Relaxed structures: Sn3Ge2

One point defect at a time was put into Sn3Ge2: Ge vacancy (site 2 of 4); Sn vacancy (site 6 of 6). The perfect cell has 30 atoms. Its lattice was held, and the atoms relaxed.

A neutral Ge vacancy (site 2 of 4) in Sn3Ge2 (C2), 30-atom cell, relaxed in r2SCAN:
29
Lattice="4.3966 -4.3939 0 -8.7975 -4.3982 0 2.1983 -2.1969 -15.5785" pbc="T T T"
Sn -4.346 -6.608 -14.133
Sn -0.056 -6.579 -14.133
Sn 4.396 -6.592 -14.149
Sn 2.163 -6.764 -12.418
Sn -6.565 -6.423 -12.418
Sn -2.201 -6.594 -12.228
Sn 2.198 -4.395 -10.885
Sn -1.887 -8.831 -10.337
Sn -2.516 -4.357 -10.337
Ge 0.004 -4.363 -9.331
Ge 4.392 -4.426 -9.331
Sn 0.059 -6.73 -8.069
Sn -4.462 -6.458 -8.069
Sn -0.001 -2.198 -7.731
Ge -2.201 -6.594 -6.477
Ge -6.54 -6.554 -6.308
Ge 2.137 -6.634 -6.308
Sn -2.188 -4.452 -4.825
Sn 2.198 -4.395 -4.821
Sn -6.611 -4.341 -4.825
Sn -4.4 -4.397 -3.032
Sn 0.003 -4.394 -3.034
Sn 4.392 -4.395 -3.034
Ge -4.413 -6.604 -1.482
Ge 0.01 -6.583 -1.482
Ge -0.001 -2.198 -1.493
Ge -2.201 -6.594 -0.112
Ge -2.184 -2.194 -0.121
Ge 2.183 -2.201 -0.121

A neutral Ge vacancy (site 2 of 4) in Sn3Ge2 (C2), 30-atom cell, relaxed in PBEsol:
29
Lattice="4.3847 -4.3848 0 -8.7704 -4.3858 0 2.1924 -2.1924 -15.5376" pbc="T T T"
Sn -4.33 -6.591 -14.088
Sn -0.056 -6.564 -14.088
Sn 4.385 -6.577 -14.089
Sn 2.151 -6.799 -12.356
Sn -6.537 -6.357 -12.356
Sn -2.193 -6.578 -12.172
Sn 2.192 -4.385 -10.872
Sn -1.785 -8.786 -10.237
Sn -2.601 -4.37 -10.237
Ge -0.018 -4.364 -9.325
Ge 4.403 -4.406 -9.325
Sn 0.048 -6.756 -8.093
Sn -4.434 -6.4 -8.093
Sn 0 -2.193 -7.729
Ge -2.193 -6.578 -6.48
Ge 2.116 -6.623 -6.315
Ge -6.502 -6.533 -6.315
Sn -2.178 -4.444 -4.826
Sn 2.192 -4.385 -4.834
Sn -6.592 -4.327 -4.826
Sn -4.385 -4.385 -3.025
Sn 0.01 -4.383 -3.03
Sn 4.375 -4.387 -3.03
Ge -4.4 -6.589 -1.473
Ge 0.014 -6.566 -1.473
Ge 0 -2.193 -1.489
Ge -2.193 -6.578 -0.111
Ge -2.173 -2.185 -0.115
Ge 2.172 -2.2 -0.115

A neutral Sn vacancy (site 6 of 6) in Sn3Ge2 (C2), 30-atom cell, relaxed in r2SCAN:
29
Lattice="4.3966 -4.3939 0 -8.7975 -4.3982 0 2.1983 -2.1969 -15.5785" pbc="T T T"
Ge 0.022 -8.665 -15.533
Ge -0.027 -4.521 -15.533
Sn -4.225 -6.586 -14.175
Sn 4.221 -6.6 -14.175
Sn -1.61 -6.579 -12.753
Sn 1.606 -6.607 -12.753
Sn 2.198 -2.197 -12.505
Sn -2.147 -8.701 -10.855
Sn 2.143 -4.485 -10.855
Sn -2.2 -4.396 -10.925
Ge 4.397 -4.394 -9.366
Ge -4.366 -4.442 -9.319
Ge -0.035 -4.35 -9.319
Sn -4.41 -6.619 -7.775
Sn -0.002 -6.593 -7.811
Sn 0.009 -2.173 -7.775
Ge -2.196 -6.608 -6.242
Ge 2.192 -6.578 -6.242
Ge 2.198 -2.197 -6.224
Sn -6.584 -4.401 -4.695
Sn -2.2 -4.396 -4.707
Sn 2.183 -4.391 -4.695
Sn -4.402 -4.39 -2.913
Sn 0.001 -4.402 -2.913
Sn 4.397 -4.394 -2.941
Ge -4.36 -6.598 -1.382
Ge -0.041 -2.194 -1.382
Ge -0.002 -6.593 -1.337
Ge 2.198 -2.197 -0.144

A neutral Sn vacancy (site 6 of 6) in Sn3Ge2 (C2), 30-atom cell, relaxed in PBEsol:
29
Lattice="4.3847 -4.3848 0 -8.7704 -4.3858 0 2.1924 -2.1924 -15.5376" pbc="T T T"
Ge -0.008 -8.506 -15.348
Ge 0.007 -4.649 -15.348
Sn 4.274 -6.607 -14.166
Sn -4.275 -6.548 -14.166
Sn -1.556 -6.58 -12.944
Sn 1.555 -6.576 -12.944
Sn 2.192 -2.192 -12.428
Sn -2.193 -4.385 -10.996
Sn -2.144 -8.59 -10.862
Sn 2.143 -4.566 -10.862
Ge 4.385 -4.385 -9.361
Ge -4.341 -4.409 -9.339
Ge -0.044 -4.361 -9.339
Sn -4.405 -6.591 -7.774
Sn 0 -6.578 -7.788
Sn 0.019 -2.18 -7.774
Ge -2.2 -6.585 -6.215
Ge 2.199 -6.57 -6.215
Ge 2.192 -2.192 -6.197
Sn -6.574 -4.386 -4.664
Sn -2.193 -4.385 -4.655
Sn 2.188 -4.385 -4.664
Sn 4.385 -4.385 -2.874
Sn 0.017 -4.429 -2.847
Sn -4.402 -4.341 -2.847
Ge -4.318 -6.563 -1.336
Ge -0.067 -2.208 -1.336
Ge 0 -6.578 -1.209
Ge 2.192 -2.192 -0.149
